Relaxed structures: In2S2Se

The amount of Sb in a sheet of In2S2Se was varied, by putting it in place of one Se atom in cells of 45 and 20 atoms. In each cell the atoms and the in-plane lattice relaxed.

A sheet of In2S2Se, relaxed in PBEsol+D3(BJ) (GPAW):
5
Lattice="1.8973 3.2862 0 -3.7945 0 0 0 0 19.281" pbc="T T F"
S -0.949 2.738 6.552
In 0.949 1.643 7.776
Se -0.949 0.548 9.641
In -0.949 2.738 11.505
S 0.949 1.643 12.729

Sb substituting for Se in a sheet of In2S2Se, 11.1% Sb, spin-polarized, relaxed in r2SCAN (our DFT code):
45
Lattice="5.7985 10.0434 0 -11.5971 0 0 0 0 19.281" pbc="T T F"
S -0.966 2.85 6.42
S -4.78 9.455 6.42
S 2.847 9.455 6.42
S -8.661 2.811 6.552
S -4.869 2.811 6.552
S -6.765 6.095 6.552
S -2.906 6.133 6.556
S 0.974 6.133 6.556
S -0.966 9.494 6.556
In -2.895 1.671 7.566
In 0.962 1.671 7.566
In 4.832 8.375 7.566
In -0.966 5.023 7.744
In -2.898 8.369 7.744
In 0.965 8.369 7.744
In -6.765 1.657 7.809
In -4.817 5.03 7.809
In 2.885 5.03 7.809
Se -8.692 0.558 9.641
Se -4.838 0.558 9.641
Sb -0.966 0.558 9.641
Se -2.902 3.911 9.641
Se 0.97 3.911 9.641
Se -4.829 7.248 9.641
Se 2.896 7.248 9.641
Se -0.966 7.254 9.616
Se -6.765 3.906 9.665
In -8.697 2.79 11.537
In -4.833 2.79 11.537
In -6.765 6.136 11.537
In -2.914 6.129 11.472
In 0.981 6.129 11.472
In -0.966 9.502 11.472
In -0.966 2.784 11.715
In -4.837 9.488 11.715
In 2.904 9.488 11.715
S -6.765 1.666 12.725
S -4.825 5.026 12.725
S 2.892 5.026 12.725
S -0.966 5.065 12.729
S -2.862 8.348 12.729
S 0.929 8.348 12.729
S -10.579 1.704 12.861
S -2.951 1.704 12.861
S -6.765 8.31 12.861

Sb substituting for Se in a sheet of In2S2Se, 11.1% Sb, spin-polarized, relaxed in PBEsol (our DFT code):
45
Lattice="5.7558 9.9693 0 -11.5115 0 0 0 0 19.281" pbc="T T F"
S -0.959 2.826 6.421
S -4.748 9.387 6.421
S 2.829 9.387 6.421
S -8.595 2.791 6.55
S -4.835 2.791 6.55
S -6.715 6.048 6.55
S -2.886 6.088 6.57
S 0.967 6.088 6.57
S -0.959 9.424 6.57
In -2.875 1.66 7.588
In 0.957 1.66 7.588
In 4.796 8.311 7.588
In -6.715 1.652 7.826
In -4.788 4.99 7.826
In -0.959 4.976 7.762
In 2.869 4.99 7.826
In -2.885 8.312 7.762
In 0.967 8.312 7.762
Se -8.639 0.554 9.641
Se -4.791 0.554 9.641
Sb -0.959 0.554 9.641
Se -2.875 3.872 9.641
Se 0.956 3.872 9.641
Se -4.799 7.205 9.641
Se -0.959 7.2 9.628
Se 2.881 7.205 9.641
Se -6.715 3.877 9.653
In -8.641 2.765 11.519
In -4.789 2.765 11.519
In -6.715 6.101 11.519
In -2.886 6.087 11.455
In 0.968 6.087 11.455
In -0.959 9.425 11.455
In -0.959 2.766 11.693
In -4.799 9.417 11.693
In 2.881 9.417 11.693
S -6.715 1.652 12.711
S -4.789 4.989 12.711
S -0.959 5.029 12.731
S 2.87 4.989 12.711
S -2.839 8.286 12.731
S 0.921 8.286 12.731
S -10.503 1.69 12.86
S -2.927 1.69 12.86
S -6.715 8.251 12.86

Sb substituting for Se in a sheet of In2S2Se, 25% Sb, spin-polarized, relaxed in r2SCAN (our DFT code):
20
Lattice="3.8654 6.695 0 -7.7307 0 0 0 0 19.281" pbc="T T F"
S -4.832 2.79 6.47
S -0.966 2.838 6.455
S -2.857 6.113 6.455
S 0.924 6.113 6.455
In -2.897 1.673 7.63
In 0.965 1.673 7.63
In 2.899 5.023 7.63
In -0.966 5.021 7.756
Se -4.832 0.558 9.641
Sb -0.966 0.558 9.641
Se -2.899 3.905 9.641
Se 0.966 3.905 9.641
In -4.832 2.79 11.525
In -0.966 2.788 11.651
In -2.901 6.138 11.651
In 0.968 6.138 11.651
S -6.723 1.698 12.826
S -2.941 1.698 12.826
S -4.832 4.973 12.826
S -0.966 5.021 12.811

Sb substituting for Se in a sheet of In2S2Se, 25% Sb, spin-polarized, relaxed in PBEsol (our DFT code):
20
Lattice="3.8202 6.6168 0 -7.6404 0 0 0 0 19.281" pbc="T T F"
S -4.775 2.757 6.415
S -0.955 2.808 6.433
S -2.821 6.04 6.433
S 0.911 6.04 6.433
In -6.676 1.66 7.623
In -2.875 1.66 7.623
In -4.775 4.951 7.623
In -0.955 4.963 7.749
Se -4.775 0.551 9.641
Sb -0.955 0.551 9.641
Se -2.865 3.86 9.641
Se 0.955 3.86 9.641
In -4.775 2.757 11.532
In -0.955 2.768 11.658
In -2.855 6.06 11.658
In 0.945 6.06 11.658
S -6.641 1.68 12.848
S -2.91 1.68 12.848
S -4.775 4.911 12.848
S -0.955 4.963 12.866

Sb substituting for Se in a sheet of In2S2Se, 25% Sb, spin-polarized, relaxed in PBEsol+D3(BJ) (GPAW):
20
Lattice="3.7749 6.5383 0 -7.5498 0 0 0 0 19.281" pbc="T T F"
S -4.719 2.724 6.414
S -0.944 2.775 6.432
S -2.787 5.968 6.432
S 0.9 5.968 6.432
In -6.597 1.64 7.639
In -2.84 1.64 7.639
In -4.719 4.893 7.639
In -0.944 4.904 7.765
Se -4.719 0.545 9.641
Sb -0.944 0.545 9.641
Se -2.831 3.814 9.641
Se 0.944 3.814 9.641
In -4.719 2.724 11.516
In -0.944 2.735 11.642
In -2.822 5.988 11.642
In 0.935 5.988 11.642
S -6.562 1.66 12.849
S -2.875 1.66 12.849
S -4.719 4.853 12.849
S -0.944 4.904 12.867
